Computed properties of CaZnF2I2 (R-3m)

This crystal was built from CaCdF2I2 (R-3m; itself made from CdF2 by substitution) by replacing Cd by Zn.

PBE: plane-wave DFT (VASP), gave the structure
HSE06@PBE: hybrid DFT (GPAW), at the PBE geometry
PET-MAD-S 1.6+D3(BJ): machine-learned potential, relaxed for itself

Computing times, on virtual CPUs of a shared server
Method | k-points | One run
PBE (VASP) | 5×5×5 | not given
HSE06@PBE (GPAW) | 3×3×3 | 2.3 min on 2 CPUs
PET-MAD-S 1.6+D3(BJ) | n/a | under 1 s on 1 CPU
One run is the wall time to compute the 6-atom cell from scratch, at fixed geometry with those k-points, plus any analysis of its bands, orbitals and charges, which differs between methods.

A machine-learned potential finds that this structure, once disturbed, distorts and gains at least 351 meV per atom. Spin-orbit coupling is left out of the properties listed below, though the crystal holds I. The formation energy's elemental references include the I2 molecule.

{"space_group": "R-3m (No. 166, hexagonal axes)", "abc_angstrom": [5.996, 5.996, 20.141], "angles": [90, 90, 120], "sites": [["F", "6c", 0, 0, 0.3966], ["Ca", "3b", 0, 0, 0.5], ["Zn", "3a", 0, 0, 0], ["I", "6c", 0, 0, 0.1213]]}

Property | Method and value
Band gap (eV) | PBE gives 2.97, HSE06@PBE gives 4.39
Formation energy (eV/atom) | PBE gives −1.733, PET-MAD-S 1.6+D3(BJ) gives −1.875
Volume per atom (Å³) | PBE gives 34.84, PET-MAD-S 1.6+D3(BJ) gives 31.85

In PBE the gap is indirect; the valence edge is mainly I p and F p; the conduction edge is mainly Zn s and I p.

At 0 K, PET-MAD-S 1.6+D3(BJ) finds it unstable against strain.